Relaxed structures: LaY2In3

Films of LaY2In3 with (110) faces were cut to different thicknesses. Each has the bulk's composition, and bare surfaces. The in-plane lattice was held at the bulk's, and all atoms relaxed.

LaY2In3 (P4/mmm), relaxed in PBEsol (GPAW):
{"group": "P4/mmm", "cell": {"a": 3.742, "c": 11.41}, "sites": [["In", "1d", 0.5, 0.5, 0.5], ["In", "2h", 0.5, 0.5, 0.1836], ["La", "1a", 0, 0, 0], ["Y", "2g", 0, 0, 0.3407]]}

The (110) surface of LaY2In3 (P4/mmm), 5.3 Å film, relaxed in r2SCAN (VASP):
12
Lattice="11.5544 0 0 0 5.3846 0 0 0 15.6513" pbc="T T F"
La 0 2.692 6.219
Y 3.995 2.692 6.348
Y 7.559 2.692 6.348
In 5.777 0 6.466
In 2.113 0 6.712
In 9.442 0 6.712
In 2.113 2.692 8.939
In 9.442 2.692 8.939
In 5.777 2.692 9.185
Y 3.995 0 9.303
Y 7.559 0 9.303
La 0 0 9.432

The (110) surface of LaY2In3 (P4/mmm), 5.3 Å film, relaxed in PBEsol (GPAW):
12
Lattice="11.4102 0 0 0 5.2925 0 0 0 15.6513" pbc="T T F"
La 0 2.646 6.25
Y 3.931 2.646 6.332
Y 7.479 2.646 6.332
In 5.705 0 6.565
In 2.087 0 6.747
In 9.323 0 6.747
In 2.087 2.646 8.905
In 9.323 2.646 8.905
In 5.705 2.646 9.086
Y 3.931 0 9.32
Y 7.479 0 9.32
La 0 0 9.402

The (110) surface of LaY2In3 (P4/mmm), 8.0 Å film, relaxed in r2SCAN (VASP):
18
Lattice="11.5544 0 0 0 5.3846 0 0 0 18.3026" pbc="T T F"
La 0 2.692 6.094
In 2.105 0 6.31
In 9.45 0 6.31
In 5.777 0 6.446
Y 3.841 2.692 6.587
Y 7.713 2.692 6.587
La 0 0 9.151
Y 3.867 0 9.151
Y 7.688 0 9.151
In 1.891 2.692 9.151
In 5.777 2.692 9.151
In 9.664 2.692 9.151
Y 3.841 2.692 11.715
Y 7.713 2.692 11.715
In 5.777 0 11.857
In 2.105 0 11.992
In 9.45 0 11.992
La 0 2.692 12.208

The (110) surface of LaY2In3 (P4/mmm), 8.0 Å film, relaxed in PBEsol (GPAW):
18
Lattice="11.4102 0 0 0 5.2925 0 0 0 18.3026" pbc="T T F"
La 0 2.646 6.321
In 5.705 0 6.4
In 2.117 0 6.46
In 9.293 0 6.46
Y 3.875 2.646 6.568
Y 7.536 2.646 6.568
La 0 0 9.151
Y 3.891 0 9.151
Y 7.52 0 9.151
In 1.988 2.646 9.151
In 5.705 2.646 9.151
In 9.422 2.646 9.151
Y 3.875 2.646 11.735
Y 7.536 2.646 11.735
In 2.117 0 11.843
In 9.293 0 11.843
In 5.705 0 11.903
La 0 2.646 11.982

The (110) surface of LaY2In3 (P4/mmm), 10.6 Å film, relaxed in r2SCAN (VASP):
24
Lattice="11.5544 0 0 0 5.3846 0 0 0 20.9538" pbc="T T F"
La 0 2.692 6.317
Y 3.982 2.692 6.319
Y 7.572 2.692 6.319
In 5.777 0 6.41
In 2.149 0 6.565
In 9.405 0 6.565
In 2.138 2.692 8.957
In 5.777 2.692 8.978
In 9.416 2.692 8.957
La 0 0 9.307
Y 3.949 0 9.251
Y 7.605 0 9.251
La 0 2.692 11.646
Y 3.949 2.692 11.703
Y 7.605 2.692 11.703
In 2.138 0 11.997
In 5.777 0 11.976
In 9.416 0 11.997
In 2.149 2.692 14.389
In 9.405 2.692 14.389
In 5.777 2.692 14.544
La 0 0 14.636
Y 3.982 0 14.635
Y 7.572 0 14.635

The (110) surface of LaY2In3 (P4/mmm), 10.6 Å film, relaxed in PBEsol (GPAW):
24
Lattice="11.4102 0 0 0 5.2925 0 0 0 20.9538" pbc="T T F"
Y 3.921 2.646 6.348
Y 7.489 2.646 6.348
La 0 2.646 6.377
In 5.705 0 6.541
In 2.115 0 6.65
In 9.295 0 6.65
In 2.107 2.646 8.953
In 5.705 2.646 8.969
In 9.303 2.646 8.953
La 0 0 9.341
Y 3.895 0 9.298
Y 7.516 0 9.298
La 0 2.646 11.613
Y 3.895 2.646 11.656
Y 7.516 2.646 11.656
In 2.107 0 12.001
In 5.705 0 11.984
In 9.303 0 12.001
In 2.115 2.646 14.304
In 9.295 2.646 14.304
In 5.705 2.646 14.413
La 0 0 14.577
Y 3.921 0 14.606
Y 7.489 0 14.606
